Relaxed structures from a DFT study of interstitial Ru in LiTaO3 (R3c)

They can include metastable forms and reference structures, such as a clean host or a free molecule. Learned potentials proposed many of the starting structures, and made any amorphous part.

A periodic cell (Li16O48RuTa16, charge +2), relaxed in r2SCAN:
81
Lattice="5.1374 -8.8982 0 -5.1374 -8.8982 0 -5.1374 -2.9661 -9.201" pbc="T T T"
Li -7.689 -16.3 -9.172
Li -2.594 -16.306 -9.177
Li -5.134 -11.888 -9.171
Ta -7.641 -10.362 -8.523
Ta -2.625 -10.333 -8.518
Ta -5.158 -6.009 -8.525
Ta -5.14 -14.83 -8.359
O -4.235 -19.431 -7.596
O -1.608 -11.743 -7.591
O -4.437 -4.422 -7.59
O -4.138 -16.167 -7.464
O -1.63 -15.057 -7.511
O -6.797 -15.024 -7.462
O -4.476 -13.294 -7.468
O -6.696 -11.68 -7.514
O -4.229 -10.584 -7.518
O -1.95 -8.853 -7.519
O -7.053 -8.845 -7.52
O -4.132 -7.268 -7.518
Li -5.157 -17.753 -6.907
Li -2.593 -13.38 -6.904
Li -7.665 -13.35 -6.896
Li -5.136 -8.899 -6.825
Ta 0.002 -11.873 -6.523
Ta -2.555 -16.351 -6.166
Ta -5.12 -11.838 -6.162
Ta -2.607 -7.412 -6.161
O -0.952 -13.238 -5.256
O -0.73 -10.353 -5.264
O -3.461 -3.09 -5.264
O -3.576 -17.667 -5.207
O -3.19 -14.787 -5.222
O -6.147 -13.169 -5.22
O -3.472 -12.058 -5.197
O -5.763 -10.322 -5.199
O -3.59 -8.727 -5.196
O -6.063 -7.641 -5.193
O -0.94 -7.636 -5.218
O -3.238 -5.866 -5.207
Li -5.141 -14.831 -4.626
Li -7.637 -10.335 -4.575
Li -2.644 -10.345 -4.584
Li -5.13 -6.005 -4.589
Ru 0.002 -11.86 -4.029
Ta -2.567 -13.392 -3.922
Ta -0.047 -8.892 -3.926
Ta -2.542 -4.417 -3.918
Ta -5.14 -8.897 -3.843
O -1.66 -18.017 -2.905
O -1.563 -14.659 -2.907
O -4.192 -13.559 -2.929
O 0.86 -13.458 -2.921
O -1.809 -11.812 -2.924
O 0.961 -10.316 -2.923
O -4.114 -10.224 -2.908
O -1.64 -9.117 -2.907
O 0.624 -7.387 -2.937
O -4.496 -7.345 -2.911
O -1.578 -5.744 -2.929
O -1.93 -2.916 -2.914
Li -5.127 -11.853 -2.3
Li -2.584 -7.405 -2.303
Li 2.566 -7.43 -2.299
Li -0.015 -11.867 -1.711
Ta -0.012 -14.829 -1.554
Ta -2.562 -10.379 -1.555
Ta 2.565 -10.396 -1.551
Ta -0.004 -5.941 -1.638
O -3.569 -11.732 -0.655
O 1.898 -8.845 -0.654
O -1.019 -16.143 -0.625
O -0.624 -13.298 -0.558
O 1.547 -11.692 -0.562
O -0.931 -10.612 -0.557
O -3.199 -8.849 -0.622
O -1.002 -7.257 -0.639
O -3.476 -6.121 -0.648
O 1.636 -6.137 -0.634
O -0.646 -4.41 -0.639
O -0.931 -1.705 -0.616
Li -5.139 -8.898 -0.233

A periodic cell (Li16O48RuTa16, charge +4, atomic moments summing to 1.9 μB), relaxed in r2SCAN:
81
Lattice="5.1374 -8.8982 0 -5.1374 -8.8982 0 -5.1374 -2.9661 -9.201" pbc="T T T"
Li -7.669 -16.26 -9.192
Li -2.618 -16.291 -9.187
Li -5.119 -11.901 -9.182
Ta -7.635 -10.347 -8.531
Ta -2.627 -10.317 -8.527
Ta -5.155 -6.002 -8.53
Ta -5.138 -14.821 -8.36
O -4.241 -19.398 -7.577
O -1.619 -11.748 -7.576
O -4.412 -4.413 -7.573
O -6.79 -15.04 -7.452
O -1.605 -15.021 -7.482
O -4.499 -13.275 -7.456
O -6.727 -11.66 -7.485
O -4.23 -10.573 -7.517
O -1.937 -8.874 -7.488
O -7.049 -8.83 -7.517
O -4.131 -7.259 -7.513
O -4.12 -16.141 -7.45
Li -5.153 -17.717 -6.931
Li -7.636 -13.354 -6.943
Li -2.615 -13.383 -6.946
Li -5.136 -8.887 -6.832
Ta 0.005 -11.858 -6.6
Ta -2.526 -16.364 -6.181
Ta -5.114 -11.79 -6.182
Ta -2.638 -7.415 -6.18
O -3.565 -17.631 -5.177
O -3.189 -14.765 -5.219
O -6.161 -13.16 -5.217
O -0.94 -13.145 -5.187
O -3.499 -12.053 -5.172
O -0.652 -10.395 -5.182
O -5.773 -10.303 -5.198
O -3.587 -8.731 -5.194
O -6.05 -7.621 -5.19
O -0.927 -7.636 -5.211
O -3.218 -5.876 -5.182
O -3.552 -3.115 -5.184
Li -5.139 -14.817 -4.786
Li -7.64 -10.327 -4.577
Li -2.64 -10.338 -4.571
Li -5.127 -5.993 -4.578
Ru -0.006 -11.852 -4.014
Ta -2.676 -13.43 -3.907
Ta -0.026 -8.752 -3.898
Ta -2.441 -4.481 -3.903
Ta -5.138 -8.885 -3.849
O 0.851 -13.368 -2.975
O -1.744 -11.83 -2.977
O 0.883 -10.359 -2.963
O -1.659 -18.032 -2.904
O -1.576 -14.625 -2.897
O -4.249 -13.517 -2.889
O -4.091 -10.198 -2.904
O -1.613 -9.098 -2.894
O -4.517 -7.318 -2.912
O 0.689 -7.34 -2.891
O -1.571 -5.799 -2.891
O -1.947 -2.927 -2.903
Li -2.526 -16.332 -2.288
Li -5.124 -11.8 -2.297
Li -2.615 -7.414 -2.293
Li 0.03 -11.837 -1.697
Ta -0.027 -14.812 -1.556
Ta -2.547 -10.354 -1.554
Ta 2.579 -10.396 -1.551
Ta 0 -5.922 -1.568
O -3.571 -11.709 -0.656
O 1.913 -8.83 -0.66
O -3.478 -6.121 -0.655
O -1.02 -16.124 -0.625
O -0.606 -13.283 -0.557
O -3.191 -8.841 -0.614
O -0.976 -7.261 -0.605
O 1.643 -6.091 -0.597
O -0.674 -4.407 -0.604
O -0.929 -1.695 -0.611
O 1.555 -11.667 -0.548
O -0.936 -10.604 -0.548
Li -5.137 -8.882 -0.423

A periodic cell (Li16O48RuTa16), relaxed in r2SCAN:
81
Lattice="5.1374 -8.8982 0 -5.1374 -8.8982 0 -5.1374 -2.9661 -9.201" pbc="T T T"
Li -7.654 -16.307 -9.162
Li -5.167 -11.898 -9.156
Ta -7.704 -10.375 -8.7
Ta -5.152 -14.868 -8.461
Ta -5.048 -5.977 -8.469
Ta -2.632 -10.299 -8.438
O -4.157 -19.506 -7.5
O -4.523 -13.275 -7.467
O -1.601 -11.707 -7.549
O -6.718 -11.627 -7.497
O -7.111 -8.935 -7.464
O -4.466 -4.47 -7.486
O -4.187 -16.185 -7.412
O -6.777 -15.059 -7.437
O -1.602 -15.131 -7.45
O -4.234 -10.498 -7.383
O -1.931 -8.855 -7.403
O -4.12 -7.305 -7.433
Li -5.169 -17.847 -7
Li -2.56 -13.383 -7.023
Li -2.554 -4.457 -6.878
Li -5.145 -8.842 -6.75
Ta -0.069 -11.891 -6.286
Ta -2.553 -16.289 -6.214
Ta -5.114 -11.897 -6.201
Li -7.748 -10.432 -6.232
Ta -2.595 -7.451 -6.074
O -3.518 -3.263 -5.362
O -3.453 -17.794 -5.175
O -3.251 -14.815 -5.195
O -6.149 -13.17 -5.205
O -1.041 -13.22 -5.25
O -3.514 -12.038 -5.165
O -0.609 -10.381 -5.205
O -5.955 -10.404 -5.116
O -3.643 -8.707 -5.095
O -6.142 -7.679 -5.093
O -0.942 -7.679 -5.09
O -3.181 -5.916 -5.097
Li -5.114 -6.004 -4.551
Li -0.049 -5.938 -4.592
Li -2.605 -10.33 -4.538
Ru 2.571 -10.4 -3.954
Ta -2.552 -13.351 -3.908
Ta 0.088 -8.983 -3.877
Ta -2.587 -4.322 -3.901
Ta -5.348 -8.972 -3.714
Li -2.559 -7.41 -2.951
O -1.554 -14.64 -2.884
O -4.193 -13.597 -2.909
O 0.944 -13.455 -2.891
O -1.938 -11.842 -2.888
O -4.161 -10.263 -2.896
O -1.622 -9.171 -2.909
O 0.697 -7.449 -2.89
O -4.503 -7.289 -2.915
O -1.538 -5.728 -2.926
O 0.888 -10.367 -2.712
O -1.787 -2.966 -2.718
Li 0.098 -3.016 -2.192
O -1.219 -17.687 -2.085
Li -0.057 -11.928 -2.147
Li 2.562 -7.3 -2.128
Ta 0.03 -14.822 -1.613
Ta -2.557 -10.38 -1.61
Ta -0.023 -5.933 -1.639
Ta 2.624 -10.274 -1.454
O -0.611 -13.217 -0.627
O -3.564 -11.75 -0.609
O -3.289 -8.869 -0.632
O -0.969 -7.314 -0.639
O 1.642 -6.124 -0.591
O -3.454 -6.041 -0.6
O -0.616 -4.464 -0.578
O -0.988 -10.574 -0.528
O 1.846 -8.789 -0.506
O -0.973 -15.91 -0.42
O 1.599 -11.638 -0.43
O -0.94 -1.773 -0.426
Li -0.131 -17.742 -0.32
Li -2.52 -4.365 -0.033

A periodic cell (Li16O48RuTa16, charge +1, atomic moments summing to 1 μB), relaxed in r2SCAN:
81
Lattice="5.1374 -8.8982 0 -5.1374 -8.8982 0 -5.1374 -2.9661 -9.201" pbc="T T T"
Li -7.641 -7.419 -9.153
Li -2.568 -7.435 -9.186
Li -5.185 -11.89 -9.141
Ta -7.72 -10.388 -8.688
Ta -5.185 -14.895 -8.418
Ta -2.601 -10.32 -8.43
Ta -5.062 -5.955 -8.444
O -4.147 -19.492 -7.477
O -1.623 -15.094 -7.475
O -4.525 -13.305 -7.471
O -1.6 -11.684 -7.482
O -6.716 -11.635 -7.499
O -7.118 -8.909 -7.481
O -4.198 -16.19 -7.394
O -6.798 -15.039 -7.423
O -4.224 -10.516 -7.404
O -1.922 -8.839 -7.44
O -4.119 -7.282 -7.436
O -4.448 -4.465 -7.444
Li -2.558 -13.358 -6.923
Li -0.029 -8.954 -6.916
Li -5.172 -8.857 -6.874
Li -2.549 -4.435 -6.856
Ta -0.045 -11.884 -6.263
Ta -2.543 -16.283 -6.204
Ta -5.111 -11.904 -6.214
Li -7.736 -10.407 -6.213
Ta -2.584 -7.429 -6.082
O -3.492 -3.185 -5.293
O -3.236 -14.799 -5.196
O -6.151 -13.164 -5.195
O -1.024 -13.198 -5.225
O -3.506 -12.047 -5.179
O -5.924 -10.388 -5.158
O -0.584 -10.35 -5.192
O -6.081 -7.649 -5.165
O -3.435 -17.752 -5.149
O -3.595 -8.724 -5.101
O -0.93 -7.665 -5.108
O -3.18 -5.912 -5.089
Li -2.549 -10.358 -4.563
Li -5.123 -5.937 -4.572
Li -0.033 -5.932 -4.558
Ta -2.564 -13.35 -3.905
Ru 2.61 -10.377 -3.937
Ta 0.061 -8.958 -3.862
Ta -2.563 -4.328 -3.869
Ta -5.242 -8.934 -3.812
O -1.54 -14.633 -2.901
O -4.192 -13.587 -2.897
O 0.946 -13.483 -2.881
O -1.95 -11.819 -2.898
O -4.191 -10.224 -2.857
O -1.624 -9.153 -2.9
O -4.512 -7.357 -2.872
Li -2.552 -7.396 -2.893
O 0.681 -7.421 -2.887
O -1.537 -5.726 -2.91
O 0.908 -10.323 -2.699
O -1.774 -2.968 -2.686
O -1.558 -17.784 -2.517
Li -0.069 -11.923 -2.181
Li 2.548 -7.279 -2.167
Li 0.107 -3.015 -2.189
Ta 0.008 -14.819 -1.607
Ta -2.543 -10.397 -1.595
Ta -0.017 -5.93 -1.61
Ta 2.556 -10.372 -1.342
O -0.645 -13.27 -0.59
O -3.576 -11.728 -0.599
O -3.269 -8.877 -0.622
O -0.975 -7.295 -0.622
O 1.645 -6.151 -0.592
O -3.485 -6.067 -0.596
O -0.606 -4.433 -0.567
O -1.01 -16.056 -0.544
O -0.96 -10.607 -0.545
Li -5.191 -8.855 -0.474
O 1.597 -11.737 -0.433
O 1.851 -8.865 -0.439
O -0.926 -1.671 -0.436

A periodic cell (Li16O48RuTa16, charge +3, atomic moments summing to 1 μB), relaxed in r2SCAN:
81
Lattice="5.1374 -8.8982 0 -5.1374 -8.8982 0 -5.1374 -2.9661 -9.201" pbc="T T T"
Li -7.674 -16.287 -9.174
Li -2.612 -16.305 -9.182
Li -5.127 -11.902 -9.175
Ta -7.655 -10.368 -8.525
Ta -2.622 -10.332 -8.524
Ta -5.159 -6.01 -8.535
Ta -5.14 -14.833 -8.368
O -4.243 -19.44 -7.586
O -1.616 -11.754 -7.585
O -4.427 -4.425 -7.59
O -4.128 -16.162 -7.464
O -6.796 -15.039 -7.468
O -1.619 -15.046 -7.502
O -4.494 -13.288 -7.467
O -6.717 -11.679 -7.499
O -4.229 -10.583 -7.521
O -1.941 -8.868 -7.507
O -7.053 -8.847 -7.524
O -4.132 -7.267 -7.522
Li -5.15 -17.751 -6.913
Li -7.658 -13.363 -6.902
Li -2.613 -13.388 -6.92
Li -5.133 -8.898 -6.828
Ta -0.009 -11.894 -6.547
Ta -2.536 -16.37 -6.182
Ta -5.124 -11.817 -6.178
Ta -2.62 -7.418 -6.175
O -3.567 -17.648 -5.195
O -3.196 -14.78 -5.228
O -6.162 -13.168 -5.215
O -0.959 -13.201 -5.23
O -3.494 -12.062 -5.189
O -0.671 -10.368 -5.227
O -5.77 -10.315 -5.204
O -3.586 -8.735 -5.203
O -6.055 -7.636 -5.198
O -0.932 -7.637 -5.213
O -3.221 -5.874 -5.204
O -3.525 -3.113 -5.21
Li -5.148 -14.833 -4.652
Li -2.632 -10.351 -4.591
Li -7.642 -10.338 -4.567
Li -5.13 -5.99 -4.596
Ru -0.016 -11.839 -4.022
Ta -2.643 -13.428 -3.921
Ta -0.029 -8.821 -3.902
Ta -2.487 -4.463 -3.898
Ta -5.135 -8.897 -3.849
O 0.854 -13.414 -2.959
O -1.766 -11.842 -2.955
O -1.651 -18.028 -2.907
O -1.581 -14.649 -2.904
O -4.238 -13.544 -2.917
O 0.941 -10.308 -2.935
O -4.096 -10.221 -2.916
O -1.627 -9.115 -2.905
O 0.658 -7.352 -2.923
O -4.504 -7.334 -2.92
O -1.577 -5.789 -2.908
O -1.939 -2.929 -2.908
Li -2.547 -16.335 -2.292
Li -5.131 -11.83 -2.297
Li -2.601 -7.426 -2.293
Li 0.009 -11.86 -1.711
Ta -0.021 -14.825 -1.569
Ta -2.554 -10.379 -1.561
Ta 2.566 -10.395 -1.558
Ta -0.004 -5.942 -1.588
O -3.57 -11.731 -0.661
O 1.908 -8.835 -0.658
O -3.481 -6.134 -0.653
O -1.017 -16.134 -0.627
O -0.611 -13.296 -0.564
O 1.554 -11.679 -0.556
O -0.934 -10.614 -0.559
O -3.194 -8.858 -0.623
O -0.99 -7.268 -0.62
O 1.639 -6.116 -0.616
O -0.666 -4.416 -0.627
O -0.928 -1.706 -0.62
Li -5.139 -8.896 -0.295

A periodic cell (Li16O48RuTa16, charge +6, atomic moments summing to 1.9 μB), relaxed in r2SCAN:
81
Lattice="5.1374 -8.8982 0 -5.1374 -8.8982 0 -5.1374 -2.9661 -9.201" pbc="T T T"
Li -5.107 -20.683 -9.195
Li -7.652 -7.467 -9.188
Ta -7.708 -10.385 -8.716
Ta -5.185 -14.929 -8.428
Ta -2.618 -10.301 -8.425
Ta -5.045 -5.928 -8.415
O -4.148 -19.547 -7.496
O -4.506 -13.33 -7.455
O -1.581 -11.683 -7.455
O -6.693 -11.619 -7.496
O -7.149 -8.898 -7.486
O -4.179 -16.18 -7.383
O -1.61 -15.059 -7.445
O -6.811 -15.031 -7.44
O -4.211 -10.529 -7.372
O -1.894 -8.838 -7.437
O -4.125 -7.294 -7.445
O -4.439 -4.441 -7.368
Li -5.115 -17.865 -7.042
Li -7.651 -13.304 -7.048
Li -5.207 -8.869 -7.048
Li -2.562 -13.36 -6.801
Ta -5.101 -11.976 -6.267
Li -7.73 -10.374 -6.33
Ta -2.498 -16.253 -6.226
Ta -0.109 -11.839 -6.248
Ta -2.577 -7.427 -6.196
O -3.185 -14.813 -5.176
O -1.001 -13.153 -5.178
O -6.21 -13.123 -5.169
O -3.537 -12.087 -5.17
O -0.564 -10.309 -5.166
O -6.06 -7.72 -5.168
O -0.914 -7.57 -5.155
O -3.263 -5.902 -5.161
O -3.384 -17.854 -5.072
O -6.126 -10.393 -5.067
O -3.543 -8.778 -5.15
O -3.396 -2.912 -5.055
Li -5.08 -14.765 -4.57
Li -0.081 -14.814 -4.586
Li -2.549 -10.459 -4.574
Ru 2.555 -10.393 -4.043
Ta -2.567 -13.349 -3.869
Ta -4.98 -8.842 -3.855
Ta -0.135 -8.781 -3.884
Ta -2.607 -4.629 -3.876
O -1.549 -14.671 -2.894
O -4.216 -13.57 -2.889
O 0.912 -13.525 -2.881
O -1.932 -11.812 -2.892
O -4.159 -10.249 -2.88
O -1.646 -9.106 -2.861
O -4.476 -7.374 -2.854
O 0.681 -7.384 -2.885
O -1.562 -5.783 -2.871
O -1.972 -2.877 -2.851
O -1.671 -18.065 -2.834
O 1.072 -10.201 -2.846
Li -2.572 -16.267 -2.273
Li -5.089 -11.882 -2.259
Li -0.043 -11.9 -2.254
Li -2.557 -7.418 -2.304
Ta -0.066 -14.821 -1.561
Ta -2.547 -10.451 -1.561
Ta 0.044 -5.881 -1.562
Ta 2.586 -10.372 -1.225
O -1.041 -16.14 -0.57
O -0.661 -13.301 -0.553
O -0.921 -10.63 -0.561
O -3.233 -8.871 -0.646
O -0.981 -7.263 -0.645
O -3.501 -6.11 -0.636
O -0.611 -4.383 -0.567
O 1.609 -11.757 -0.463
O -3.568 -11.717 -0.547
O 1.851 -8.858 -0.453
O 1.652 -6.132 -0.545
O -0.879 -1.621 -0.442
Li -2.574 -13.344 -0.033
Li -0.078 -8.916 -0.016

A periodic cell (Li16O48RuTa16, charge +5, atomic moments summing to 2.8 μB), relaxed in r2SCAN:
81
Lattice="5.1374 -8.8982 0 -5.1374 -8.8982 0 -5.1374 -2.9661 -9.201" pbc="T T T"
Li -7.664 -16.253 -9.189
Li -2.63 -16.289 -9.187
Li -5.115 -11.909 -9.186
Ta -7.614 -10.336 -8.54
Ta -2.643 -10.306 -8.538
Ta -5.156 -6.021 -8.541
Ta -5.138 -14.819 -8.333
O -4.244 -19.372 -7.591
O -1.638 -11.764 -7.59
O -4.39 -4.422 -7.586
O -1.593 -15.023 -7.472
O -6.731 -11.649 -7.475
O -4.237 -10.569 -7.517
O -1.947 -8.882 -7.481
O -7.038 -8.825 -7.517
O -4.131 -7.268 -7.515
O -4.114 -16.138 -7.434
O -6.79 -15.043 -7.434
O -4.502 -13.273 -7.436
Li -5.161 -17.698 -6.95
Li -7.622 -13.353 -6.954
Li -2.623 -13.396 -6.956
Li -5.135 -8.885 -6.819
Ta 0.004 -11.855 -6.694
Ta -2.516 -16.376 -6.183
Ta -5.106 -11.773 -6.182
Ta -2.656 -7.416 -6.182
O -3.561 -17.64 -5.167
O -3.173 -14.76 -5.222
O -6.171 -13.151 -5.221
O -0.899 -13.089 -5.172
O -3.493 -12.043 -5.157
O -0.626 -10.46 -5.168
O -5.771 -10.3 -5.189
O -3.59 -8.731 -5.187
O -6.048 -7.624 -5.183
O -0.93 -7.649 -5.218
O -3.229 -5.875 -5.169
O -3.619 -3.11 -5.171
Li -5.136 -14.816 -4.832
Li -7.634 -10.333 -4.58
Li -2.637 -10.327 -4.576
Li -5.138 -5.997 -4.582
Ru -0.003 -11.851 -3.959
Ta -2.687 -13.439 -3.918
Ta -0.027 -8.733 -3.914
Ta -2.424 -4.489 -3.917
Ta -5.139 -8.884 -3.841
O 0.833 -13.319 -2.959
O -1.687 -11.843 -2.956
O 0.851 -10.398 -2.952
O -1.66 -18.042 -2.897
O -1.565 -14.607 -2.902
O -4.249 -13.517 -2.893
O -4.081 -10.194 -2.897
O -1.602 -9.12 -2.902
O -4.524 -7.312 -2.905
O 0.689 -7.34 -2.897
O -1.571 -5.802 -2.896
O -1.97 -2.927 -2.911
Li -2.525 -16.337 -2.304
Li -5.122 -11.795 -2.313
Li -2.62 -7.415 -2.308
Li 0.014 -11.84 -1.622
Ta 0 -5.921 -1.576
Ta -0.037 -14.821 -1.537
Ta 2.589 -10.401 -1.534
Ta -2.551 -10.339 -1.536
O -3.572 -11.712 -0.662
O 1.906 -8.83 -0.666
O -3.475 -6.119 -0.659
O -1.024 -16.133 -0.621
O -3.194 -8.832 -0.61
O -0.968 -7.267 -0.61
O 1.645 -6.084 -0.605
O -0.683 -4.412 -0.609
O -0.922 -1.697 -0.608
O -0.601 -13.29 -0.534
O 1.554 -11.659 -0.53
O -0.945 -10.607 -0.527
Li -5.136 -8.884 -0.521

A periodic cell (Li16O48RuTa16, charge +6, atomic moments summing to 1.9 μB), relaxed in r2SCAN:
81
Lattice="5.1374 -8.8982 0 -5.1374 -8.8982 0 -5.1374 -2.9661 -9.201" pbc="T T T"
Li -0.015 -11.889 -9.088
Ta -5.113 -14.829 -9.007
Ta -7.785 -10.476 -8.465
Ta -2.484 -10.409 -8.474
Ta -5.199 -5.867 -8.467
O -4.242 -19.52 -7.452
O -4.538 -13.462 -7.461
O -1.568 -11.717 -7.453
O -4.22 -10.622 -7.5
O -7.111 -8.865 -7.497
O -4.127 -7.238 -7.486
O -4.53 -4.397 -7.466
O -4.254 -16.072 -7.443
O -6.651 -15.033 -7.43
O -1.673 -15.036 -7.428
O -6.741 -11.751 -7.426
O -1.917 -8.867 -7.436
Li -5.159 -8.897 -7.163
Li -2.52 -13.316 -6.871
Li -2.687 -4.432 -6.896
Li -0.016 -9.015 -6.829
Ru -5.165 -14.857 -6.252
Ta -2.456 -16.449 -6.205
Ta -5.126 -11.698 -6.235
Ta -2.744 -7.509 -6.199
Ta -0.019 -11.887 -6.123
O -3.596 -17.594 -5.183
O -3.527 -14.849 -5.248
O -5.941 -13.455 -5.245
O -1.08 -13.193 -5.166
O -3.575 -12.151 -5.188
O -5.838 -10.341 -5.173
O -0.622 -10.315 -5.169
O -3.581 -8.808 -5.165
O -6.042 -7.616 -5.172
O -0.85 -7.418 -5.246
O -3.136 -5.904 -5.199
O -3.5 -3.25 -5.158
Li -0.05 -14.799 -4.598
Li -2.529 -10.407 -4.585
Li 2.514 -10.445 -4.598
Ta -5.151 -8.917 -3.852
Li -0.023 -5.959 -3.898
Ta -2.599 -13.321 -3.801
Ta 0.019 -8.922 -3.805
Ta -2.627 -4.499 -3.786
O -1.91 -2.926 -2.954
O -1.665 -17.967 -2.89
O -1.582 -14.701 -2.929
O 0.897 -13.58 -2.869
Li -0.019 -11.863 -2.926
O -1.957 -11.827 -2.881
O -4.188 -10.263 -2.881
O 1.009 -10.229 -2.888
O -1.679 -9.116 -2.932
O -4.472 -7.401 -2.891
O -4.212 -13.61 -2.81
O 0.588 -7.391 -2.804
O -1.571 -5.754 -2.8
Li -2.528 -7.418 -2.273
Li 2.51 -7.376 -2.297
Li -0.036 -3.043 -2.289
Ta -0.003 -14.952 -1.612
Ta -2.686 -10.363 -1.609
Ta 2.642 -10.324 -1.631
Ta -0.016 -5.955 -1.407
O 1.656 -11.808 -0.684
O -0.91 -10.498 -0.664
O -1.014 -16.207 -0.589
O -0.748 -13.358 -0.628
O -3.255 -8.858 -0.584
O -0.913 -1.694 -0.592
O -3.555 -11.678 -0.539
O 1.939 -8.92 -0.546
O -1.038 -7.269 -0.499
O -3.558 -6.165 -0.548
O 1.639 -6.173 -0.505
O -0.645 -4.405 -0.508
Li 0.021 -8.826 -0.116
Li -2.519 -4.55 -0.08
Li 2.477 -4.474 -0.068

A periodic cell (Li16O48RuTa16, charge +1, atomic moments summing to 0.9 μB), relaxed in r2SCAN:
81
Lattice="5.1374 -8.8982 0 -5.1374 -8.8982 0 -5.1374 -2.9661 -9.201" pbc="T T T"
Li -2.595 -16.287 -9.139
Li -0.053 -11.894 -9.127
Li -5.196 -11.805 -9.141
Li -2.549 -7.425 -9.133
Ta -2.601 -10.375 -8.674
Ta -5.106 -14.827 -8.415
Ta -7.75 -10.292 -8.437
Ta -5.211 -5.992 -8.414
O -4.231 -19.437 -7.461
O -6.802 -15.058 -7.461
O -6.705 -11.648 -7.462
O -1.607 -11.635 -7.502
O -4.172 -10.598 -7.472
O -2.017 -8.889 -7.482
O -4.543 -4.407 -7.497
O -4.158 -16.146 -7.423
O -1.697 -15.035 -7.426
O -4.468 -13.319 -7.395
O -7.09 -8.816 -7.425
O -4.227 -7.284 -7.387
Li -2.536 -13.331 -6.902
Li -2.606 -4.427 -6.904
Li -5.198 -8.928 -6.823
Li -0.037 -8.875 -6.834
Ta -5.212 -11.854 -6.192
Ta 0.007 -11.886 -6.21
Li -2.576 -10.373 -6.204
Ta -2.581 -7.371 -6.184
Ta -2.594 -16.304 -6.064
O -0.686 -10.317 -5.294
O -6.152 -13.181 -5.177
O -1.056 -13.129 -5.178
O -5.772 -10.318 -5.17
O -0.973 -7.625 -5.175
O -3.261 -5.882 -5.179
O -3.504 -3.163 -5.201
O -3.62 -17.594 -5.104
O -3.214 -14.752 -5.105
O -3.488 -11.888 -5.145
O -3.489 -8.824 -5.139
O -6.099 -7.639 -5.101
Li -0.059 -14.828 -4.54
Li 2.543 -10.335 -4.538
Li -0.012 -5.952 -4.542
Ru -2.61 -10.348 -3.922
Ta -2.604 -4.436 -3.878
Ta -2.585 -13.254 -3.846
Ta -5.113 -8.954 -3.792
Ta -0.138 -8.946 -3.849
O -1.698 -18.014 -2.884
O -1.571 -14.614 -2.886
O 0.901 -13.557 -2.882
O -4.223 -13.487 -2.871
O 0.904 -10.223 -2.877
O -4.493 -7.387 -2.872
O 0.553 -7.353 -2.893
O -1.589 -5.729 -2.881
O -1.997 -2.902 -2.885
Li -2.626 -16.293 -2.729
O -1.813 -11.842 -2.692
O -1.712 -8.946 -2.667
O -4.386 -10.269 -2.567
Li 0.057 -11.874 -2.159
Li -2.621 -7.295 -2.186
Li -0.116 -3.035 -2.143
Ta -0.031 -14.803 -1.584
Ta 2.54 -10.373 -1.579
Ta -0.034 -5.938 -1.599
Ta -2.624 -10.381 -1.337
O -0.997 -16.175 -0.615
O 1.511 -11.699 -0.577
O 1.822 -8.856 -0.609
O -1.03 -7.202 -0.552
O -3.505 -6.121 -0.584
O 1.63 -6.076 -0.616
O -0.676 -4.383 -0.584
O -0.636 -13.309 -0.541
O -1.02 -1.712 -0.525
O -3.567 -11.754 -0.435
O -0.958 -10.533 -0.425
O -3.28 -8.852 -0.434

A periodic cell (Li16O48RuTa16, charge +1, atomic moments summing to 1 μB), relaxed in r2SCAN:
81
Lattice="5.1374 -8.8982 0 -5.1374 -8.8982 0 -5.1374 -2.9661 -9.201" pbc="T T T"
Li -7.643 -16.28 -9.182
Li -5.149 -11.928 -9.186
Ru -5.13 -8.852 -8.621
Ta -5.216 -6.008 -8.599
Ta -5.154 -14.845 -8.451
Ta -7.694 -10.423 -8.532
Ta -2.591 -10.34 -8.52
O -4.552 -4.449 -7.56
O -4.19 -19.499 -7.545
O -4.138 -16.177 -7.513
O -1.673 -15.074 -7.549
O -6.814 -15.05 -7.516
O -4.51 -13.323 -7.489
O -6.7 -11.7 -7.507
O -1.581 -11.68 -7.545
O -6.972 -8.837 -7.537
O -1.943 -8.845 -7.524
O -4.169 -7.331 -7.512
O -4.209 -10.628 -7.445
Li -2.575 -13.345 -6.93
Li -0.006 -8.92 -6.899
Li -2.614 -4.468 -6.924
Ta -0.015 -11.905 -6.287
Li -5.138 -8.94 -6.322
Ta -2.572 -16.316 -6.17
Ta -2.584 -7.426 -6.157
Ta -5.147 -11.888 -6.145
O -3.57 -17.664 -5.253
O -0.635 -10.351 -5.257
O -3.263 -5.885 -5.258
O -3.506 -3.191 -5.269
O -3.2 -14.788 -5.235
O -6.161 -13.215 -5.213
O -1.011 -13.203 -5.25
O -3.486 -12.069 -5.215
O -5.778 -10.347 -5.157
O -3.596 -8.735 -5.168
O -6.07 -7.654 -5.18
O -0.939 -7.638 -5.234
Li -5.134 -14.855 -4.793
Li -0.012 -14.854 -4.587
Li -2.572 -10.38 -4.618
Li 2.553 -10.393 -4.586
Ta -2.505 -13.335 -3.925
Ta -0.027 -8.963 -3.928
Ta -2.64 -4.401 -3.933
Ta -5.161 -8.903 -3.767
O -4.226 -13.506 -3.005
O 0.639 -7.37 -2.995
O -1.648 -5.814 -2.991
O -1.992 -2.883 -2.971
O -1.679 -17.966 -2.871
O -1.565 -14.669 -2.92
O 0.892 -13.553 -2.927
O -1.909 -11.822 -2.92
O -4.161 -10.241 -2.866
O 0.983 -10.224 -2.92
O -1.655 -9.137 -2.928
O -4.479 -7.371 -2.878
Li -2.587 -7.454 -2.327
Li 2.542 -7.394 -2.269
Li -0.065 -2.946 -2.349
Li 0.002 -11.866 -2.234
Ta -0.043 -5.876 -1.884
Ta 0.004 -14.825 -1.568
Ta -2.568 -10.422 -1.577
Ta 2.53 -10.369 -1.565
O -0.835 -4.244 -0.893
O -0.958 -7.304 -0.651
O 1.687 -6.057 -0.686
O -1.011 -16.141 -0.618
O -0.634 -13.297 -0.611
O -3.577 -11.748 -0.621
O 1.531 -11.681 -0.603
O -0.941 -10.608 -0.593
O -3.196 -8.864 -0.627
O 1.873 -8.822 -0.624
O -3.48 -6.135 -0.606
O -0.959 -1.649 -0.621
Li 2.494 -13.307 -0.011
Li 5.125 -8.903 -0.011
